Computed properties of Mg2Cu2Ga3 (C2/m)

Mg2Cu2Ga3 was modelled from Mg2Ir2Ga3 (C2/m) by replacing Ir by Ni, then replacing Ni by Cu.

Method
We optimised the atoms and lattice with plane-wave r2SCAN in VASP, keeping the symmetry. For comparison we relaxed it with the machine-learned potential SevenNet-l3i5.

Computing times, on virtual CPUs of a shared AMD EPYC server
Method | k-points | One run
r2SCAN (VASP) | 11×11×7 | 5 min on 16 CPUs
SevenNet-l3i5 | n/a | under 1 s on 1 CPU
One run is the wall time to compute the 7-atom cell from scratch, at fixed geometry with those k-points, plus any analysis of its bands, orbitals and charges, which differs between methods.

The density of states is a broadened average over interpolated bands, and can be 20% or more from the value at the Fermi level itself.

Structure
data_Mg2Cu2Ga3
_symmetry_space_group_name_H-M 'C2/m'
_symmetry_Int_Tables_number 12
_cell_length_a 9.44
_cell_length_b 4.031
_cell_length_c 6.566
_cell_angle_alpha 90
_cell_angle_beta 116.04
_cell_angle_gamma 90
loop_
_atom_site_label
_atom_site_fract_x
_atom_site_fract_y
_atom_site_fract_z
Mg1 0.3481 0 0.2126
Ga1 0 0 0
Ga2 0.1235 0 0.4501
Cu1 0.6302 0 0.2005

Properties
Property | Method and value
Formation energy (eV/atom) | r2SCAN gives −0.172, SevenNet-l3i5 gives −0.183
Volume per atom (Å³) | r2SCAN gives 16.04, SevenNet-l3i5 gives 16.58
Bulk modulus (GPa) | SevenNet-l3i5 gives 67
Density of states at E_F (states/eV per atom) | r2SCAN gives 0.25

It has no band gap in r2SCAN.

Stability
At 0 K, SevenNet-l3i5 finds no imaginary vibration in a supercell of 56 atoms.